Relaxed structures: Mn4SeTe3

In Mn4SeTe3, every Mn atom was replaced by Fe or Ni. Each began in the structure of Mn4SeTe3, and the atoms and the lattice relaxed within its symmetry.

Mn4SeTe3 (P-6m2), spin-polarized, relaxed in PBE (VASP):
{"group": "P-6m2", "cell": {"a": 4.011, "c": 12.837}, "sites": [["Mn", "2g", 0, 0, 0.1279], ["Mn", "2g", 0, 0, 0.3861], ["Se", "1f", "2/3", "1/3", 0.5], ["Te", "1e", "2/3", "1/3", 0], ["Te", "2h", "1/3", "2/3", 0.2562]]}

Fe4SeTe3 (P3m1), held on the lattice of Mn4SeTe3, spin-polarized, relaxed in PBE (VASP):
{"group": "P3m1", "cell": {"a": 4.011, "c": 12.832}, "sites": [["Fe", "1b", "1/3", "2/3", 0.1114], ["Fe", "1b", "1/3", "2/3", 0.3717], ["Fe", "1b", "1/3", "2/3", 0.6284], ["Fe", "1b", "1/3", "2/3", 0.8884], ["Se", "1a", 0, 0, 0.0001], ["Te", "1a", 0, 0, 0.5], ["Te", "1c", "2/3", "1/3", 0.2435], ["Te", "1c", "2/3", "1/3", 0.7564]]}
